Relaxed structures: MoN

Superlattices of MoN and WN were built with (0001) interfaces. Each has n planes of Mo and then n of W, and n was varied. Each stands free: its atoms and lattice relaxed, so the two kinds of layer share one in-plane lattice. The two pure crystals are given unstrained, in the same structure.

MoWN2 (P3m1), 2 + 2 superlattice, relaxed in PBE:
{"group": "P3m1", "cell": {"a": 2.859, "c": 11.51}, "sites": [["Mo", "1a", 0, 0, 0.7515], ["Mo", "1a", 0, 0, 0.9976], ["N", "1b", "1/3", "2/3", 0.1313], ["N", "1b", "1/3", "2/3", 0.3684], ["N", "1c", "2/3", "1/3", 0.6284], ["N", "1c", "2/3", "1/3", 0.872], ["W", "1a", 0, 0, 0.2487], ["W", "1a", 0, 0, 0.5021]]}

MoWN2 (P3m1), 4 + 4 superlattice, relaxed in PBE:
{"group": "P3m1", "cell": {"a": 2.859, "c": 23.008}, "sites": [["Mo", "1a", 0, 0, 0.6269], ["Mo", "1a", 0, 0, 0.7506], ["Mo", "1a", 0, 0, 0.8745], ["Mo", "1a", 0, 0, 0.9977], ["N", "1b", "1/3", "2/3", 0.0647], ["N", "1b", "1/3", "2/3", 0.1838], ["N", "1b", "1/3", "2/3", 0.5651], ["N", "1b", "1/3", "2/3", 0.6864], ["N", "1c", "2/3", "1/3", 0.3151], ["N", "1c", "2/3", "1/3", 0.4352], ["N", "1c", "2/3", "1/3", 0.8148], ["N", "1c", "2/3", "1/3", 0.9349], ["W", "1a", 0, 0, 0.1233], ["W", "1a", 0, 0, 0.2494], ["W", "1a", 0, 0, 0.3755], ["W", "1a", 0, 0, 0.5022]]}
